Relaxed structures: MgZn2S2Se

Films of MgZn2S2Se with (100) faces were cut to different thicknesses. Each has the bulk's composition, and bare surfaces. Indices refer to the conventional cell of the ordered crystal (Imm2). On the tetragonal axes of the simpler crystal in which Mg and Zn aren't told apart, (100) is of the type {100}. The in-plane lattice was held at the bulk's, and all atoms relaxed.

MgZn2S2Se (Imm2), relaxed in r2SCAN+D3(BJ):
{"group": "Imm2", "cell": {"a": 3.903, "b": 3.922, "c": 16.687}, "sites": [["Mg", "2a", 0, 0, 0.3395], ["S", "2b", 0, 0.5, 0.0802], ["S", "2b", 0, 0.5, 0.4252], ["Se", "2b", 0, 0.5, 0.7438], ["Zn", "2a", 0, 0, 0.0033], ["Zn", "2a", 0, 0, 0.658]]}

The (100) surface of MgZn2S2Se (Imm2), 3.9 Å film, relaxed in HSE06:
12
Lattice="16.8425 0 0 0 3.9618 0 0 0 14.9498" pbc="T T F"
Se 12.871 0 6.19
S 1.562 0 6.322
S 7.271 0 6.537
Zn 13.898 1.981 7.042
Mg 2.537 1.981 7.145
Zn 8.177 1.981 7.283
Zn 16.598 0 7.666
Mg 10.958 0 7.804
Zn 5.477 0 7.908
S 15.693 1.981 8.413
S 9.983 1.981 8.627
Se 4.45 1.981 8.76

The (100) surface of MgZn2S2Se (Imm2), 3.9 Å film, relaxed in PBEsol:
12
Lattice="16.7162 0 0 0 3.9237 0 0 0 14.9498" pbc="T T F"
Se 12.822 0 6.237
S 1.492 0 6.308
S 7.235 0 6.458
Zn 13.82 1.962 7.125
Mg 2.494 1.962 7.16
Zn 8.106 1.962 7.251
Zn 16.464 0 7.699
Zn 5.462 0 7.825
Mg 10.852 0 7.79
S 15.593 1.962 8.492
S 9.85 1.962 8.642
Se 4.464 1.962 8.713

The (100) surface of MgZn2S2Se (Imm2), 3.9 Å film, relaxed in r2SCAN:
12
Lattice="16.7714 0 0 0 3.9434 0 0 0 14.9498" pbc="T T F"
Se 12.849 0 6.23
S 1.517 0 6.323
S 7.251 0 6.488
Mg 2.512 1.972 7.147
Zn 13.859 1.972 7.091
Zn 8.133 1.972 7.258
Zn 16.518 0 7.692
Mg 10.898 0 7.803
Zn 5.473 0 7.859
S 15.637 1.972 8.462
S 9.903 1.972 8.627
Se 4.463 1.972 8.719

The (100) surface of MgZn2S2Se (Imm2), 3.9 Å film, relaxed in r2SCAN+D3(BJ):
12
Lattice="16.6837 0 0 0 3.9228 0 0 0 14.9498" pbc="T T F"
Se 12.768 0 6.19
S 1.52 0 6.302
S 7.205 0 6.504
Zn 13.784 1.961 7.059
Mg 2.509 1.961 7.15
Zn 8.094 1.961 7.28
Zn 16.436 0 7.67
Mg 10.851 0 7.8
Zn 5.442 0 7.891
S 15.547 1.961 8.446
S 9.862 1.961 8.648
Se 4.426 1.961 8.76

The (100) surface of MgZn2S2Se (Imm2), 5.8 Å film, relaxed in HSE06:
18
Lattice="16.8425 0 0 0 3.9618 0 0 0 16.8995" pbc="T T F"
Se 12.756 0 6.264
S 1.302 0 6.408
S 7.128 0 6.434
Mg 2.522 1.981 6.723
Zn 8.182 1.981 6.879
Zn 13.936 1.981 6.868
Zn 0.133 0 8.45
Zn 5.891 0 8.45
Mg 11.363 0 8.45
Se 4.404 1.981 8.45
S 9.89 1.981 8.45
S 15.62 1.981 8.45
Zn 8.182 1.981 10.02
Zn 13.936 1.981 10.032
Mg 2.522 1.981 10.176
S 1.302 0 10.492
S 7.128 0 10.465
Se 12.756 0 10.635

The (100) surface of MgZn2S2Se (Imm2), 5.8 Å film, relaxed in PBEsol:
18
Lattice="16.7162 0 0 0 3.9237 0 0 0 16.8995" pbc="T T F"
Se 12.681 0 6.261
S 1.253 0 6.404
S 7.061 0 6.439
Mg 2.5 1.962 6.743
Zn 8.095 1.962 6.927
Zn 13.832 1.962 6.919
Zn 0.148 0 8.45
Zn 5.873 0 8.45
Mg 11.305 0 8.45
Se 4.399 1.962 8.45
S 9.811 1.962 8.45
S 15.527 1.962 8.45
Zn 8.095 1.962 9.973
Zn 13.832 1.962 9.981
Mg 2.5 1.962 10.157
S 1.253 0 10.495
S 7.061 0 10.461
Se 12.681 0 10.639

The (100) surface of MgZn2S2Se (Imm2), 5.8 Å film, relaxed in r2SCAN:
18
Lattice="16.7714 0 0 0 3.9434 0 0 0 16.8995" pbc="T T F"
Se 12.718 0 6.269
S 1.28 0 6.408
S 7.093 0 6.439
Mg 2.513 1.972 6.722
Zn 8.13 1.972 6.905
Zn 13.879 1.972 6.894
Zn 0.139 0 8.45
Zn 5.873 0 8.45
Mg 11.323 0 8.45
Se 4.394 1.972 8.45
S 9.843 1.972 8.45
S 15.566 1.972 8.45
Zn 8.13 1.972 9.994
Zn 13.879 1.972 10.005
Mg 2.513 1.972 10.178
S 1.28 0 10.491
S 7.093 0 10.46
Se 12.718 0 10.63

The (100) surface of MgZn2S2Se (Imm2), 5.8 Å film, relaxed in r2SCAN+D3(BJ):
18
Lattice="16.6837 0 0 0 3.9228 0 0 0 16.8995" pbc="T T F"
Se 12.644 0 6.262
S 1.263 0 6.402
S 7.051 0 6.434
Mg 2.502 1.961 6.719
Zn 8.094 1.961 6.903
Zn 13.81 1.961 6.891
Zn 0.143 0 8.45
Zn 5.849 0 8.45
Mg 11.274 0 8.45
Se 4.369 1.961 8.45
S 9.795 1.961 8.45
S 15.484 1.961 8.45
Zn 8.094 1.961 9.996
Zn 13.81 1.961 10.008
Mg 2.502 1.961 10.181
S 1.263 0 10.498
S 7.051 0 10.466
Se 12.644 0 10.638

The (100) surface of MgZn2S2Se (Imm2), 7.8 Å film, relaxed in HSE06:
24
Lattice="16.8425 0 0 0 3.9618 0 0 0 18.8493" pbc="T T F"
Se 12.814 0 6.233
S 1.201 0 6.361
S 7.179 0 6.388
Mg 2.393 1.981 6.798
Zn 8.172 1.981 6.971
Zn 13.915 1.981 6.983
Zn 5.821 0 8.272
Mg 11.302 0 8.285
Zn 0.039 0 8.353
Se 4.355 1.981 8.393
S 9.87 1.981 8.519
S 15.571 1.981 8.572
S 1.449 0 10.33
S 7.149 0 10.277
Se 12.776 0 10.457
Zn 8.46 1.981 10.496
Mg 2.88 1.981 10.565
Zn 14.243 1.981 10.578
Zn 5.494 0 11.866
Zn 16.593 0 11.878
Mg 10.814 0 12.052
S 9.623 1.981 12.489
S 15.601 1.981 12.461
Se 4.393 1.981 12.616

The (100) surface of MgZn2S2Se (Imm2), 7.8 Å film, relaxed in PBEsol:
24
Lattice="16.7162 0 0 0 3.9237 0 0 0 18.8493" pbc="T T F"
Se 12.744 0 6.222
S 1.152 0 6.359
S 7.121 0 6.417
Mg 2.357 1.962 6.859
Zn 8.087 1.962 7.042
Zn 13.809 1.962 7.022
Zn 0.037 0 8.35
Zn 5.799 0 8.299
Mg 11.233 0 8.273
Se 4.349 1.962 8.417
S 9.788 1.962 8.552
S 15.463 1.962 8.576
S 1.43 0 10.298
S 7.105 0 10.274
Se 12.707 0 10.432
Zn 8.395 1.962 10.5
Mg 2.875 1.962 10.576
Zn 14.157 1.962 10.551
Zn 5.451 0 11.827
Zn 16.445 0 11.808
Mg 10.715 0 11.99
S 15.48 1.962 12.432
S 9.511 1.962 12.49
Se 4.385 1.962 12.627

The (100) surface of MgZn2S2Se (Imm2), 7.8 Å film, relaxed in r2SCAN:
24
Lattice="16.7714 0 0 0 3.9434 0 0 0 18.8493" pbc="T T F"
Se 12.781 0 6.238
S 1.172 0 6.364
S 7.148 0 6.403
Mg 2.376 1.972 6.806
Zn 8.122 1.972 7.004
Zn 13.862 1.972 7.001
Zn 5.805 0 8.283
Mg 11.263 0 8.285
Zn 0.038 0 8.357
Se 4.345 1.972 8.392
S 9.824 1.972 8.528
S 15.509 1.972 8.577
S 1.438 0 10.322
S 7.123 0 10.272
Se 12.731 0 10.457
Zn 8.423 1.972 10.493
Mg 2.877 1.972 10.564
Zn 14.191 1.972 10.566
Zn 5.476 0 11.848
Zn 16.507 0 11.846
Mg 10.762 0 12.043
S 15.534 1.972 12.446
S 9.558 1.972 12.485
Se 4.395 1.972 12.612

The (100) surface of MgZn2S2Se (Imm2), 7.8 Å film, relaxed in r2SCAN+D3(BJ):
24
Lattice="16.6837 0 0 0 3.9228 0 0 0 18.8493" pbc="T T F"
Se 12.713 0 6.236
S 1.147 0 6.359
S 7.113 0 6.394
Mg 2.356 1.961 6.808
Zn 8.087 1.961 7.007
Zn 13.794 1.961 7.01
Zn 5.777 0 8.275
Mg 11.212 0 8.288
Zn 0.039 0 8.361
Se 4.319 1.961 8.391
S 9.777 1.961 8.535
S 15.426 1.961 8.591
S 1.436 0 10.314
S 7.085 0 10.259
Se 12.661 0 10.459
Zn 8.381 1.961 10.488
Mg 2.871 1.961 10.561
Zn 14.119 1.961 10.574
Zn 5.452 0 11.84
Zn 16.429 0 11.843
Mg 10.698 0 12.041
S 9.489 1.961 12.491
S 15.454 1.961 12.455
Se 4.371 1.961 12.613

The (100) surface of MgZn2S2Se (Imm2), 9.7 Å film, relaxed in HSE06:
30
Lattice="16.8425 0 0 0 3.9618 0 0 0 20.7991" pbc="T T F"
Se 12.763 0 6.2
S 1.218 0 6.38
S 7.101 0 6.432
Mg 2.422 1.981 6.739
Zn 8.111 1.981 6.945
Zn 13.885 1.981 6.917
Mg 11.272 0 8.279
Zn 0.047 0 8.387
Zn 5.826 0 8.392
Se 4.361 1.981 8.361
S 9.836 1.981 8.46
S 15.572 1.981 8.477
S 1.359 0 10.4
S 7.133 0 10.4
Se 12.755 0 10.4
Mg 2.803 1.981 10.4
Zn 8.481 1.981 10.4
Zn 14.224 1.981 10.4
S 9.836 1.981 12.339
S 15.572 1.981 12.322
Zn 0.047 0 12.412
Zn 5.826 0 12.407
Se 4.361 1.981 12.438
Mg 11.272 0 12.521
Zn 8.111 1.981 13.854
Zn 13.885 1.981 13.882
Mg 2.422 1.981 14.06
S 1.218 0 14.42
S 7.101 0 14.367
Se 12.763 0 14.599

The (100) surface of MgZn2S2Se (Imm2), 9.7 Å film, relaxed in PBEsol:
30
Lattice="16.7162 0 0 0 3.9237 0 0 0 20.7991" pbc="T T F"
Se 12.696 0 6.212
S 1.158 0 6.397
S 7.038 0 6.458
Mg 2.384 1.962 6.793
Zn 8.026 1.962 7.012
Zn 13.781 1.962 6.982
Mg 11.202 0 8.285
Zn 0.045 0 8.409
Zn 5.806 0 8.416
Se 4.356 1.962 8.374
S 9.751 1.962 8.487
S 15.465 1.962 8.505
S 1.333 0 10.4
S 7.085 0 10.4
Se 12.679 0 10.4
Mg 2.794 1.962 10.4
Zn 8.412 1.962 10.4
Zn 14.129 1.962 10.4
S 9.751 1.962 12.312
S 15.465 1.962 12.294
Zn 0.045 0 12.39
Zn 5.806 0 12.383
Se 4.356 1.962 12.425
Mg 11.202 0 12.514
Zn 8.026 1.962 13.787
Zn 13.781 1.962 13.817
Mg 2.384 1.962 14.006
S 7.038 0 14.341
S 1.158 0 14.402
Se 12.696 0 14.587

The (100) surface of MgZn2S2Se (Imm2), 9.7 Å film, relaxed in r2SCAN:
30
Lattice="16.7714 0 0 0 3.9434 0 0 0 20.7991" pbc="T T F"
Se 12.73 0 6.211
S 1.189 0 6.391
S 7.07 0 6.447
Mg 2.405 1.972 6.75
Zn 13.831 1.972 6.946
Zn 8.062 1.972 6.98
Mg 11.231 0 8.282
Zn 0.044 0 8.399
Zn 5.811 0 8.402
Se 4.352 1.972 8.363
S 9.787 1.972 8.473
S 15.51 1.972 8.492
S 1.347 0 10.4
S 7.102 0 10.4
Se 12.709 0 10.4
Mg 2.798 1.972 10.4
Zn 8.44 1.972 10.4
Zn 14.168 1.972 10.4
S 9.787 1.972 12.326
S 15.51 1.972 12.307
Zn 0.044 0 12.4
Zn 5.811 0 12.397
Se 4.352 1.972 12.436
Mg 11.231 0 12.517
Zn 8.062 1.972 13.819
Zn 13.831 1.972 13.853
Mg 2.405 1.972 14.049
S 1.189 0 14.408
S 7.07 0 14.352
Se 12.73 0 14.588

The (100) surface of MgZn2S2Se (Imm2), 9.7 Å film, relaxed in r2SCAN+D3(BJ):
30
Lattice="16.6837 0 0 0 3.9228 0 0 0 20.7991" pbc="T T F"
Se 12.659 0 6.211
S 1.171 0 6.391
S 7.027 0 6.447
Mg 2.393 1.961 6.755
Zn 8.023 1.961 6.987
Zn 13.762 1.961 6.954
Mg 11.177 0 8.285
Zn 0.047 0 8.406
Zn 5.784 0 8.409
Se 4.328 1.961 8.371
S 9.738 1.961 8.48
S 15.429 1.961 8.5
S 1.341 0 10.4
S 7.067 0 10.4
Se 12.639 0 10.4
Mg 2.785 1.961 10.4
Zn 8.399 1.961 10.4
Zn 14.093 1.961 10.4
S 9.738 1.961 12.319
S 15.429 1.961 12.299
Zn 0.047 0 12.393
Zn 5.784 0 12.39
Se 4.328 1.961 12.428
Mg 11.177 0 12.514
Zn 8.023 1.961 13.812
Zn 13.762 1.961 13.846
Mg 2.393 1.961 14.044
S 1.171 0 14.408
S 7.027 0 14.352
Se 12.659 0 14.588
